Relaxed structures: Al4SiC4

In Al4SiC4, every Al atom was replaced by Ga, In or Tl. Each began in the structure of Al4SiC4, and the atoms and the lattice relaxed within its symmetry.

Al4SiC4 (P63mc), relaxed in r2SCAN (VASP):
{"group": "P6_3mc", "cell": {"a": 3.274, "c": 21.67}, "sites": [["Al", "2a", 0, 0, 0.4975], ["Al", "2b", "1/3", "2/3", 0.0822], ["Al", "2b", "1/3", "2/3", 0.301], ["Al", "2b", "1/3", "2/3", 0.893], ["C", "2a", 0, 0, 0.0973], ["C", "2a", 0, 0, 0.3463], ["C", "2b", "1/3", "2/3", 0.2106], ["C", "2b", "1/3", "2/3", 0.981], ["Si", "2a", 0, 0, 0.1832]]}

Ga4SiC4 (P63mc), relaxed in PBEsol (VASP):
{"group": "P6_3mc", "cell": {"a": 3.297, "c": 22.612}, "sites": [["C", "2a", 0, 0, 0.1026], ["C", "2a", 0, 0, 0.3449], ["C", "2b", "1/3", "2/3", 0.2119], ["C", "2b", "1/3", "2/3", 0.9778], ["Ga", "2a", 0, 0, 0.493], ["Ga", "2b", "1/3", "2/3", 0.0858], ["Ga", "2b", "1/3", "2/3", 0.2995], ["Ga", "2b", "1/3", "2/3", 0.8904], ["Si", "2a", 0, 0, 0.1861]]}

In4SiC4 (P63mc), relaxed in PBEsol (VASP):
{"group": "P6_3mc", "cell": {"a": 3.585, "c": 24.868}, "sites": [["C", "2a", 0, 0, 0.1094], ["C", "2a", 0, 0, 0.3433], ["C", "2b", "1/3", "2/3", 0.2067], ["C", "2b", "1/3", "2/3", 0.9787], ["In", "2a", 0, 0, 0.494], ["In", "2b", "1/3", "2/3", 0.0906], ["In", "2b", "1/3", "2/3", 0.2951], ["In", "2b", "1/3", "2/3", 0.8897], ["Si", "2a", 0, 0, 0.1845]]}

Tl4SiC4 (P63mc), relaxed in r2SCAN (VASP):
{"group": "P6_3mc", "cell": {"a": 3.671, "c": 26.841}, "sites": [["C", "2a", 0, 0, 0.1164], ["C", "2a", 0, 0, 0.3417], ["C", "2b", "1/3", "2/3", 0.2057], ["C", "2b", "1/3", "2/3", 0.9771], ["Si", "2a", 0, 0, 0.1858], ["Tl", "2a", 0, 0, 0.4909], ["Tl", "2b", "1/3", "2/3", 0.0951], ["Tl", "2b", "1/3", "2/3", 0.2918], ["Tl", "2b", "1/3", "2/3", 0.8876]]}

Tl4SiC4 (P63mc), relaxed in PBEsol (VASP):
{"group": "P6_3mc", "cell": {"a": 3.65, "c": 26.521}, "sites": [["C", "2a", 0, 0, 0.1154], ["C", "2a", 0, 0, 0.3418], ["C", "2b", "1/3", "2/3", 0.2054], ["C", "2b", "1/3", "2/3", 0.9779], ["Si", "2a", 0, 0, 0.1859], ["Tl", "2a", 0, 0, 0.4916], ["Tl", "2b", "1/3", "2/3", 0.0939], ["Tl", "2b", "1/3", "2/3", 0.292], ["Tl", "2b", "1/3", "2/3", 0.888]]}

Ga4SiC4 (P63mc), held on the lattice of Al4SiC4, relaxed in r2SCAN (VASP):
{"group": "P6_3mc", "cell": {"a": 3.274, "c": 21.67}, "sites": [["C", "2a", 0, 0, 0.101], ["C", "2a", 0, 0, 0.3451], ["C", "2b", "1/3", "2/3", 0.211], ["C", "2b", "1/3", "2/3", 0.9791], ["Ga", "2a", 0, 0, 0.4947], ["Ga", "2b", "1/3", "2/3", 0.0844], ["Ga", "2b", "1/3", "2/3", 0.3001], ["Ga", "2b", "1/3", "2/3", 0.8907], ["Si", "2a", 0, 0, 0.1859]]}

Ga4SiC4 (P63mc), held on the lattice of Al4SiC4, relaxed in PBEsol (VASP):
{"group": "P6_3mc", "cell": {"a": 3.278, "c": 21.715}, "sites": [["C", "2a", 0, 0, 0.1009], ["C", "2a", 0, 0, 0.3451], ["C", "2b", "1/3", "2/3", 0.2111], ["C", "2b", "1/3", "2/3", 0.9791], ["Ga", "2a", 0, 0, 0.4945], ["Ga", "2b", "1/3", "2/3", 0.0845], ["Ga", "2b", "1/3", "2/3", 0.3001], ["Ga", "2b", "1/3", "2/3", 0.8907], ["Si", "2a", 0, 0, 0.1861]]}
